Relaxed structures: CdSe

In CdSe, a fraction x of the Cd atoms was replaced by Mg. Every composition used one cell of 12 atoms with 6 of these sites, and the atoms and the lattice relaxed.

CdSe (C2), relaxed in r2SCAN (VASP):
{"group": "C2", "cell": {"a": 7.296, "b": 4.213, "c": 9.915, "beta": 90.0}, "sites": [["Cd", "2b", 0, 0.5612, 0.5], ["Cd", "4c", 0.2193, 0.2193, 0.8333], ["Se", "2a", 0, 0.5308, 0], ["Se", "4c", 0.2347, 0.2347, 0.3333]]}
